Monoclinic BiIn3S6 from first principles

The starting structure is a calculated one from the Alexandria database (agm003578362).

Method
The geometry is from r2SCAN (our DFT code, 500 eV cutoff) under symmetry constraints. Single-point runs followed with the hybrid HSE06 (our DFT code). Values from PBEsol (our DFT code) follow a separate relaxation.

Computing times, on virtual CPUs of a shared AMD EPYC server
Method | k-points | One run
r2SCAN (our DFT code) | 2×6×2 | 76 s on 2 CPUs
r2SCAN (VASP) | 2×6×2 | not given
PBEsol (our DFT code) | 2×6×2 | 55 s on 1 CPU
r2SCAN+SOC (our DFT code) | 2×6×2 | 72 s on 4 CPUs
HISS+SOC (our DFT code) | 2×5×2 | 8.1 min on 8 CPUs
HSE06 (our DFT code) | 2×5×2 | 2.2 min on 2 CPUs
One run is the wall time to compute the 20-atom cell from scratch, at fixed geometry with those k-points, plus any analysis of its bands, orbitals and charges, which differs between methods. Semilocal runs correct the energies, forces and stresses of HISS+SOC (our DFT code) and HSE06 (our DFT code) for a coarse k-mesh, and a single run's time leaves them out.

Spin-orbit coupling is left out of the properties listed below, though the crystal holds Bi. The formation energy's elemental references include the S8 molecule. The HSE06 k-mesh is coarse, which can put its gap about 0.05 eV off.

Structure
{"space_group": "P21/m (No. 11)", "abc_angstrom": [10.81, 3.889, 12.631], "angles": [90, 115, 90], "sites": [["S", "2e", 0.023, 0.25, 0.7586], ["S", "2e", 0.1469, 0.25, 0.1016], ["S", "2e", 0.4789, 0.25, 0.7436], ["S", "2e", 0.6573, 0.25, 0.5802], ["S", "2e", 0.6741, 0.25, 0.0738], ["S", "2e", 0.1473, 0.75, 0.5907], ["In", "2e", 0.27, 0.25, 0.7832], ["In", "2e", 0.481, 0.25, 0.3692], ["In", "2e", 0.884, 0.25, 0.0354], ["Bi", "2e", 0.0966, 0.25, 0.4084]]}

Properties
Band gap (eV): r2SCAN gives 1.99, HSE06 gives 2.42, PBEsol gives 1.49
Formation energy (eV/atom): r2SCAN gives −0.677, PBEsol gives −0.536
Volume per atom (Å³): r2SCAN gives 24.06, PBEsol gives 22.98
Bulk modulus (GPa): PBEsol gives 31

In r2SCAN the gap is nearly direct; the valence edge is mainly S p.

Stability
At 0 K, PBEsol finds no imaginary vibration at the zone centre.